Orthorhombic Y2In3N5 from first principles

This crystal was modelled from Y2Sc3N5 (Immm; itself made from ScN by substitution) by replacing Sc by In.

Method
VASP relaxed the cell in r2SCAN, with PBE PAW potentials (N, Y_sv, In_d), a 520 eV cutoff, Gaussian smearing of 0.02 eV. That geometry also served for SCAN (GPAW). A copy was also relaxed with PBEsol (ABINIT) and the machine-learned potential PET-MAD-S 1.6.

Computing times, on virtual CPUs of a shared server
Method | k-points | One run
r2SCAN (VASP) | 8×8×8 | not given
r2SCAN (GPAW) | 8×8×8 | 47 min on 8 CPUs
PBEsol (ABINIT) | 8×8×8 | not given
SCAN (GPAW) | 8×8×8 | 65 min on 8 CPUs
PET-MAD-S 1.6 | n/a | under 1 s on 1 CPU
One run is the wall time to compute the 10-atom cell from scratch, at fixed geometry with those k-points, plus any analysis of its bands, orbitals and charges, which differs between methods.

Structure
The crystal is orthorhombic, Immm (No. 71), with a = 3.370 Å, b = 4.811 Å, c = 16.671 Å. Its sites are N 4j (1/2, 0, 0.2046), 4j (0, 1/2, 0.0999), 2b (1/2, 0, 0); In 4i (0, 0, 0.2992), 2c (0, 0, 1/2); Y 4i (0, 0, 0.1024). Y has 6 N at 2.40 to 2.41 Å; In has 6 N at 2.31 to 2.41 Å.

Stability
At 0 K, PET-MAD-S 1.6 finds no imaginary vibration in a supercell of 80 atoms.

Properties
Property | Method and value
Band gap (eV) | r2SCAN gives 0.69, PBEsol gives 0.30, SCAN gives 0.57
Formation energy (eV/atom) | r2SCAN gives −0.772, PBEsol gives −0.656, PET-MAD-S 1.6 gives −0.764
Volume per atom (Å³) | r2SCAN gives 13.51, PBEsol gives 13.34, PET-MAD-S 1.6 gives 13.44
Bulk modulus (GPa) | PET-MAD-S 1.6 gives 161
Harmonic-mean electron mass (m_e) | r2SCAN gives 0.103

In r2SCAN the gap is indirect; the valence edge is mainly N p; the conduction edge is mainly In s and N s.